Relaxed structures: Ba2EuSbO6

In Ba2EuSbO6, one Ba atom in 8 was replaced by Cs or La. All runs used one cell of 40 atoms, in which the atoms and the lattice relaxed.

Ba2EuSbO6 (Fm-3m), spin-polarized, relaxed in PBEsol:
{"group": "Fm-3m", "cell": {"a": 8.477}, "sites": [["Ba", "8c", 0.25, 0.25, 0.25], ["Eu", "4a", 0, 0, 0], ["O", "24e", 0, 0, 0.2647], ["Sb", "4b", 0, 0, 0.5]]}

Ba2EuSbO6 (Fm-3m), spin-polarized, relaxed in r2SCAN:
{"group": "Fm-3m", "cell": {"a": 8.521}, "sites": [["Ba", "8c", 0.25, 0.25, 0.25], ["Eu", "4a", 0, 0, 0], ["O", "24e", 0, 0, 0.2665], ["Sb", "4b", 0, 0, 0.5]]}

Cs substituting for Ba in Ba2EuSbO6 (Fm-3m), 1 in 8, spin-polarized, relaxed in PBEsol:
{"group": "P-43m", "cell": {"a": 8.472}, "sites": [["Ba", "1a", 0, 0, 0], ["Ba", "3c", 0, 0.5, 0.5], ["Ba", "3d", 0, 0, 0.5], ["Cs", "1b", 0.5, 0.5, 0.5], ["Eu", "4e", 0.2522, 0.2522, 0.7478], ["O", "12i", 0.0114, 0.2473, 0.2473], ["O", "12i", 0.2411, 0.2411, 0.4832], ["Sb", "4e", 0.2476, 0.2476, 0.2476]]}

Cs substituting for Ba in Ba2EuSbO6 (Fm-3m), 1 in 8, spin-polarized, relaxed in r2SCAN:
{"group": "P-43m", "cell": {"a": 8.513}, "sites": [["Ba", "1a", 0, 0, 0], ["Ba", "3c", 0, 0.5, 0.5], ["Ba", "3d", 0, 0, 0.5], ["Cs", "1b", 0.5, 0.5, 0.5], ["Eu", "4e", 0.2523, 0.2523, 0.7477], ["O", "12i", 0.0129, 0.2475, 0.2475], ["O", "12i", 0.2414, 0.2414, 0.4814], ["Sb", "4e", 0.2474, 0.2474, 0.2474]]}

La substituting for Ba in Ba2EuSbO6 (Fm-3m), 1 in 8, spin-polarized, relaxed in PBEsol:
{"group": "P-43m", "cell": {"a": 8.48}, "sites": [["Ba", "1a", 0, 0, 0], ["Ba", "3c", 0, 0.5, 0.5], ["Ba", "3d", 0, 0, 0.5], ["Eu", "4e", 0.2484, 0.2484, 0.7516], ["La", "1b", 0.5, 0.5, 0.5], ["O", "12i", 0.0187, 0.2536, 0.2536], ["O", "12i", 0.26, 0.26, 0.4875], ["Sb", "4e", 0.2534, 0.2534, 0.2534]]}

La substituting for Ba in Ba2EuSbO6 (Fm-3m), 1 in 8, spin-polarized, relaxed in r2SCAN:
{"group": "P-43m", "cell": {"a": 8.522}, "sites": [["Ba", "1a", 0, 0, 0], ["Ba", "3c", 0, 0.5, 0.5], ["Ba", "3d", 0, 0, 0.5], ["Eu", "4e", 0.2483, 0.2483, 0.7517], ["La", "1b", 0.5, 0.5, 0.5], ["O", "12i", 0.0205, 0.2534, 0.2534], ["O", "12i", 0.2598, 0.2598, 0.486], ["Sb", "4e", 0.2534, 0.2534, 0.2534]]}
